Relaxed structures: W3Ru3Pt2

One point defect at a time was put into W3Ru3Pt2: Ru-on-W antisite (next to 4 Pt, 4 Ru and 4 W); Pt-on-W antisite (next to 4 Pt, 4 Ru and 4 W); Pt vacancy. The perfect cell has 32 atoms. Its lattice was held, and the atoms relaxed.

W3Ru3Pt2 (Pmmm), relaxed in r2SCAN:
{"group": "Pmmm", "cell": {"a": 3.902, "b": 3.915, "c": 7.678}, "sites": [["Pt", "2q", 0, 0, 0.2527], ["Ru", "1b", 0.5, 0, 0], ["Ru", "1d", 0.5, 0, 0.5], ["Ru", "1g", 0, 0.5, 0.5], ["W", "1e", 0, 0.5, 0], ["W", "2t", 0.5, 0.5, 0.2552]]}

W3Ru3Pt2 (Pmmm), relaxed in PBEsol:
{"group": "Pmmm", "cell": {"a": 3.884, "b": 3.898, "c": 7.65}, "sites": [["Pt", "2r", 0, 0.5, 0.2528], ["Ru", "1c", 0, 0, 0.5], ["Ru", "1f", 0.5, 0.5, 0], ["Ru", "1h", 0.5, 0.5, 0.5], ["W", "1a", 0, 0, 0], ["W", "2s", 0.5, 0, 0.2553]]}

A neutral Ru-on-W antisite (next to 4 Pt, 4 Ru and 4 W) in W3Ru3Pt2 (Pmmm), 32-atom cell, relaxed in r2SCAN:
{"group": "Fmmm", "cell": {"a": 7.83, "b": 15.357, "c": 15.608}, "sites": [["Pt", "16k", 0.25, 0.1265, 0.25], ["Pt", "16o", 0.2491, 0.1258, 0], ["Ru", "4a", 0, 0, 0], ["Ru", "8c", 0, 0.25, 0.25], ["Ru", "8h", 0, 0.2499, 0.5], ["Ru", "16j", 0.25, 0.25, 0.1251], ["Ru", "16n", 0.2498, 0, 0.1246], ["W", "4b", 0, 0, 0.5], ["W", "8i", 0, 0, 0.2521], ["W", "16m", 0, 0.1265, 0.1238], ["W", "16m", 0, 0.1274, 0.3745]]}

A neutral Ru-on-W antisite (next to 4 Pt, 4 Ru and 4 W) in W3Ru3Pt2 (Pmmm), 32-atom cell, relaxed in PBEsol:
{"group": "Fmmm", "cell": {"a": 7.795, "b": 15.299, "c": 15.535}, "sites": [["Pt", "16k", 0.25, 0.1265, 0.25], ["Pt", "16o", 0.2493, 0.1258, 0], ["Ru", "4a", 0, 0, 0], ["Ru", "8c", 0, 0.25, 0.25], ["Ru", "8h", 0, 0.2497, 0.5], ["Ru", "16j", 0.25, 0.25, 0.1251], ["Ru", "16n", 0.2497, 0, 0.1246], ["W", "4b", 0, 0, 0.5], ["W", "8i", 0, 0, 0.2515], ["W", "16m", 0, 0.1264, 0.1238], ["W", "16m", 0, 0.1275, 0.3746]]}

A neutral Pt-on-W antisite (next to 4 Pt, 4 Ru and 4 W) in W3Ru3Pt2 (Pmmm), 32-atom cell, relaxed in r2SCAN:
{"group": "Fmmm", "cell": {"a": 7.83, "b": 15.357, "c": 15.608}, "sites": [["Pt", "4a", 0, 0, 0], ["Pt", "16k", 0.25, 0.1268, 0.25], ["Pt", "16o", 0.2497, 0.1264, 0], ["Ru", "8c", 0, 0.25, 0.25], ["Ru", "8h", 0, 0.2493, 0.5], ["Ru", "16j", 0.25, 0.25, 0.1255], ["Ru", "16n", 0.2466, 0, 0.3744], ["W", "4b", 0, 0, 0.5], ["W", "8i", 0, 0, 0.2523], ["W", "16m", 0, 0.1266, 0.3745], ["W", "16m", 0, 0.1288, 0.1254]]}

A neutral Pt-on-W antisite (next to 4 Pt, 4 Ru and 4 W) in W3Ru3Pt2 (Pmmm), 32-atom cell, relaxed in PBEsol:
{"group": "Fmmm", "cell": {"a": 7.795, "b": 15.299, "c": 15.535}, "sites": [["Pt", "4a", 0, 0, 0], ["Pt", "16k", 0.25, 0.1267, 0.25], ["Pt", "16o", 0.25, 0.1265, 0], ["Ru", "8c", 0, 0.25, 0.25], ["Ru", "8h", 0, 0.2493, 0.5], ["Ru", "16j", 0.25, 0.25, 0.1254], ["Ru", "16n", 0.2471, 0, 0.3745], ["W", "4b", 0, 0, 0.5], ["W", "8i", 0, 0, 0.2517], ["W", "16m", 0, 0.1267, 0.3746], ["W", "16m", 0, 0.1287, 0.1255]]}

A neutral Pt vacancy in W3Ru3Pt2 (Pmmm), 32-atom cell, relaxed in r2SCAN:
{"group": "Fmm2", "cell": {"a": 7.83, "b": 15.608, "c": 15.357}, "sites": [["Pt", "4a", 0, 0, 0.1234], ["Pt", "4a", 0, 0, 0.3764], ["Pt", "4a", 0, 0, 0.8786], ["Pt", "8c", 0, 0.2488, 0.1237], ["Pt", "8c", 0, 0.2495, 0.3764], ["Ru", "8b", 0.25, 0.25, 0.499], ["Ru", "8c", 0, 0.1243, 0.2495], ["Ru", "8c", 0, 0.1247, 0.5003], ["Ru", "8c", 0, 0.1251, 0.7498], ["Ru", "8c", 0, 0.1252, 0.9998], ["Ru", "8d", 0.2445, 0, 0.5036], ["W", "8b", 0.25, 0.25, 0.2498], ["W", "8d", 0.2408, 0, 0.7472], ["W", "16e", 0.2428, 0.1219, 0.6221], ["W", "16e", 0.2495, 0.1254, 0.3778]]}

A neutral Pt vacancy in W3Ru3Pt2 (Pmmm), 32-atom cell, relaxed in PBEsol:
{"group": "Fmm2", "cell": {"a": 7.795, "b": 15.535, "c": 15.299}, "sites": [["Pt", "4a", 0, 0, 0.1234], ["Pt", "4a", 0, 0, 0.3762], ["Pt", "4a", 0, 0, 0.8785], ["Pt", "8c", 0, 0.2488, 0.1237], ["Pt", "8c", 0, 0.2496, 0.3765], ["Ru", "8b", 0.25, 0.25, 0.4993], ["Ru", "8c", 0, 0.1243, 0.2495], ["Ru", "8c", 0, 0.1246, 0.5003], ["Ru", "8c", 0, 0.1251, 0], ["Ru", "8c", 0, 0.1252, 0.7499], ["Ru", "8d", 0.2447, 0, 0.5033], ["W", "8b", 0.25, 0.25, 0.2497], ["W", "8d", 0.241, 0, 0.7475], ["W", "16e", 0.243, 0.1221, 0.622], ["W", "16e", 0.2495, 0.1252, 0.3777]]}
